Relaxed structures: CaRhZn2

In CaRhZn2, a fraction x of the Rh atoms was replaced by Ir. Every composition used one cell of 8 atoms with 2 of these sites, and the atoms and the lattice relaxed.

CaRhZn2 (Cmcm), relaxed in PBEsol (our DFT code):
{"group": "Cmcm", "cell": {"a": 4.192, "b": 9.997, "c": 6.868}, "sites": [["Ca", "4c", 0, 0.0698, 0.75], ["Rh", "4c", 0, 0.2165, 0.25], ["Zn", "8f", 0, 0.3546, 0.5608]]}

CaRhZn2 (Cmcm), relaxed in r2SCAN+SOC (our DFT code):
{"group": "Cmcm", "cell": {"a": 4.159, "b": 10.244, "c": 7.039}, "sites": [["Ca", "4c", 0, 0.0634, 0.75], ["Rh", "4c", 0, 0.2205, 0.25], ["Zn", "8f", 0, 0.345, 0.5617]]}

CaRhZn2 (Cmcm), relaxed in HSE06 (our DFT code):
{"group": "Cmcm", "cell": {"a": 4.153, "b": 10.368, "c": 7.211}, "sites": [["Ca", "4c", 0, 0.0603, 0.75], ["Rh", "4c", 0, 0.2245, 0.25], ["Zn", "8f", 0, 0.3399, 0.5618]]}

CaRhZn2 (Cmcm), relaxed in HSEsol+SOC (our DFT code):
{"group": "Cmcm", "cell": {"a": 4.117, "b": 10.212, "c": 7.095}, "sites": [["Ca", "4c", 0, 0.0614, 0.75], ["Rh", "4c", 0, 0.2237, 0.25], ["Zn", "8f", 0, 0.3421, 0.5618]]}

CaRhZn2 (Cmcm), relaxed in LDA (SIESTA):
{"group": "Cmcm", "cell": {"a": 4.172, "b": 9.641, "c": 6.769}, "sites": [["Ca", "4c", 0, 0.072, 0.75], ["Rh", "4c", 0, 0.2149, 0.25], ["Zn", "8f", 0, 0.3607, 0.5588]]}

Ca2IrRhZn4 (Amm2), relaxed in PBEsol (our DFT code):
{"group": "Amm2", "cell": {"a": 6.864, "b": 4.202, "c": 10.023}, "sites": [["Ca", "2a", 0, 0, 0.9295], ["Ca", "2b", 0.5, 0, 0.0712], ["Ir", "2b", 0.5, 0, 0.7847], ["Rh", "2a", 0, 0, 0.2153], ["Zn", "4c", 0.1892, 0, 0.6454], ["Zn", "4c", 0.31, 0, 0.3542]]}

Ca2IrRhZn4 (Amm2), relaxed in r2SCAN+SOC (our DFT code):
{"group": "Amm2", "cell": {"a": 7.073, "b": 4.164, "c": 10.277}, "sites": [["Ca", "2a", 0, 0, 0.9368], ["Ca", "2b", 0.5, 0, 0.064], ["Ir", "2b", 0.5, 0, 0.7798], ["Rh", "2a", 0, 0, 0.2199], ["Zn", "4c", 0.1885, 0, 0.657], ["Zn", "4c", 0.3112, 0, 0.3428]]}

Ca2IrRhZn4 (Amm2), relaxed in HSE06 (our DFT code):
{"group": "Amm2", "cell": {"a": 7.24, "b": 4.16, "c": 10.377}, "sites": [["Ca", "2a", 0, 0, 0.9395], ["Ca", "2b", 0.5, 0, 0.0611], ["Ir", "2b", 0.5, 0, 0.7756], ["Rh", "2a", 0, 0, 0.2238], ["Zn", "4c", 0.1888, 0, 0.6614], ["Zn", "4c", 0.3119, 0, 0.3386]]}

Ca2IrRhZn4 (Amm2), relaxed in HSEsol+SOC (our DFT code):
{"group": "Amm2", "cell": {"a": 7.083, "b": 4.14, "c": 10.251}, "sites": [["Ca", "2a", 0, 0, 0.9373], ["Ca", "2b", 0.5, 0, 0.0633], ["Ir", "2b", 0.5, 0, 0.7777], ["Rh", "2a", 0, 0, 0.2218], ["Zn", "4c", 0.1883, 0, 0.6585], ["Zn", "4c", 0.3119, 0, 0.3414]]}

Ca2IrRhZn4 (Amm2), relaxed in LDA (SIESTA):
{"group": "Amm2", "cell": {"a": 6.734, "b": 4.192, "c": 9.691}, "sites": [["Ca", "2a", 0, 0, 0.9267], ["Ca", "2b", 0.5, 0, 0.0738], ["Ir", "2b", 0.5, 0, 0.7871], ["Rh", "2a", 0, 0, 0.2132], ["Zn", "4c", 0.1912, 0, 0.6388], ["Zn", "4c", 0.3078, 0, 0.3608]]}

CaIrZn2 (Cmcm), relaxed in PBEsol (our DFT code):
{"group": "Cmcm", "cell": {"a": 4.206, "b": 10.027, "c": 6.884}, "sites": [["Ca", "4c", 0, 0.0717, 0.75], ["Ir", "4c", 0, 0.2141, 0.25], ["Zn", "8f", 0, 0.3541, 0.5596]]}

CaIrZn2 (Cmcm), relaxed in r2SCAN+SOC (our DFT code):
{"group": "Cmcm", "cell": {"a": 4.168, "b": 10.289, "c": 7.116}, "sites": [["Ca", "4c", 0, 0.0641, 0.75], ["Ir", "4c", 0, 0.2193, 0.25], ["Zn", "8f", 0, 0.3412, 0.5608]]}

CaIrZn2 (Cmcm), relaxed in HSE06 (our DFT code):
{"group": "Cmcm", "cell": {"a": 4.154, "b": 10.343, "c": 7.337}, "sites": [["Ca", "4c", 0, 0.06, 0.75], ["Ir", "4c", 0, 0.225, 0.25], ["Zn", "8f", 0, 0.3357, 0.5612]]}

CaIrZn2 (Cmcm), relaxed in HSEsol+SOC (our DFT code):
{"group": "Cmcm", "cell": {"a": 4.139, "b": 10.238, "c": 7.177}, "sites": [["Ca", "4c", 0, 0.0622, 0.75], ["Ir", "4c", 0, 0.2227, 0.25], ["Zn", "8f", 0, 0.3381, 0.5615]]}

CaIrZn2 (Cmcm), relaxed in LDA (SIESTA):
{"group": "Cmcm", "cell": {"a": 4.209, "b": 9.722, "c": 6.711}, "sites": [["Ca", "4c", 0, 0.0752, 0.75], ["Ir", "4c", 0, 0.211, 0.25], ["Zn", "8f", 0, 0.3614, 0.5576]]}
